Relaxed structures: MgS

In MgS, one S atom in 16 was replaced by As, Se or Br. All runs used one cell of 32 atoms, in which the atoms and the lattice relaxed.

As substituting for S in MgS (Fm-3m), 1 in 16, relaxed in r2SCAN (our DFT code):
{"group": "Im-3m", "cell": {"a": 10.451}, "sites": [["As", "2a", 0, 0, 0], ["Mg", "8c", 0.25, 0.25, 0.25], ["Mg", "12d", 0, 0.25, 0.5], ["Mg", "12e", 0, 0, 0.2541], ["S", "6b", 0, 0, 0.5], ["S", "24h", 0, 0.2515, 0.2515]]}

As substituting for S in MgS (Fm-3m), 1 in 16, relaxed in PBE (our DFT code):
{"group": "Im-3m", "cell": {"a": 10.506}, "sites": [["As", "2a", 0, 0, 0], ["Mg", "8c", 0.25, 0.25, 0.25], ["Mg", "12d", 0, 0.25, 0.5], ["Mg", "12e", 0, 0, 0.2544], ["S", "6b", 0, 0, 0.5], ["S", "24h", 0, 0.2515, 0.2515]]}

As substituting for S in MgS (Fm-3m), 1 in 16, relaxed in LDA (VASP):
{"group": "Im-3m", "cell": {"a": 10.308}, "sites": [["As", "2a", 0, 0, 0], ["Mg", "8c", 0.25, 0.25, 0.25], ["Mg", "12d", 0, 0.25, 0.5], ["Mg", "12e", 0, 0, 0.2543], ["S", "6b", 0, 0, 0.5], ["S", "24h", 0, 0.2514, 0.2514]]}

Se substituting for S in MgS (Fm-3m), 1 in 16, relaxed in r2SCAN (our DFT code):
{"group": "Im-3m", "cell": {"a": 10.441}, "sites": [["Mg", "8c", 0.25, 0.25, 0.25], ["Mg", "12d", 0, 0.25, 0.5], ["Mg", "12e", 0, 0, 0.255], ["S", "6b", 0, 0, 0.5], ["S", "24h", 0, 0.2508, 0.2508], ["Se", "2a", 0, 0, 0]]}

Se substituting for S in MgS (Fm-3m), 1 in 16, relaxed in PBE (our DFT code):
{"group": "Im-3m", "cell": {"a": 10.496}, "sites": [["Mg", "8c", 0.25, 0.25, 0.25], ["Mg", "12d", 0, 0.25, 0.5], ["Mg", "12e", 0, 0, 0.2553], ["S", "6b", 0, 0, 0.5], ["S", "24h", 0, 0.2508, 0.2508], ["Se", "2a", 0, 0, 0]]}

Se substituting for S in MgS (Fm-3m), 1 in 16, relaxed in LDA (VASP):
{"group": "Im-3m", "cell": {"a": 10.301}, "sites": [["Mg", "8c", 0.25, 0.25, 0.25], ["Mg", "12d", 0, 0.25, 0.5], ["Mg", "12e", 0, 0, 0.2551], ["S", "6b", 0, 0, 0.5], ["S", "24h", 0, 0.2507, 0.2507], ["Se", "2a", 0, 0, 0]]}
